Relaxed structures: Rh2NiSe6

In Rh2NiSe6, a fraction x of the Ni atoms was replaced by Mn. Every composition used one cell of 18 atoms with 2 of these sites, and the atoms and the lattice relaxed.

Rh2NiSe6 (P-1), relaxed in PBEsol (VASP):
{"group": "P-1", "cell": {"a": 3.679, "b": 4.871, "c": 9.347, "alpha": 90.45, "beta": 101.34, "gamma": 90.01}, "sites": [["Ni", "1a", 0, 0, 0], ["Rh", "2i", 0.3424, 0.517, 0.6842], ["Se", "2i", 0.1192, 0.1903, 0.239], ["Se", "2i", 0.2175, 0.744, 0.4358], ["Se", "2i", 0.46, 0.2889, 0.9191]]}

Rh2MnSe6 (P-1), spin-polarized, relaxed in PBEsol (VASP):
{"group": "P-1", "cell": {"a": 3.632, "b": 4.933, "c": 9.348, "alpha": 89.54, "beta": 78.8, "gamma": 89.97}, "sites": [["Mn", "1a", 0, 0, 0], ["Rh", "2i", 0.3405, 0.483, 0.3184], ["Se", "2i", 0.1179, 0.8067, 0.7642], ["Se", "2i", 0.2175, 0.254, 0.5657], ["Se", "2i", 0.4582, 0.713, 0.0835]]}
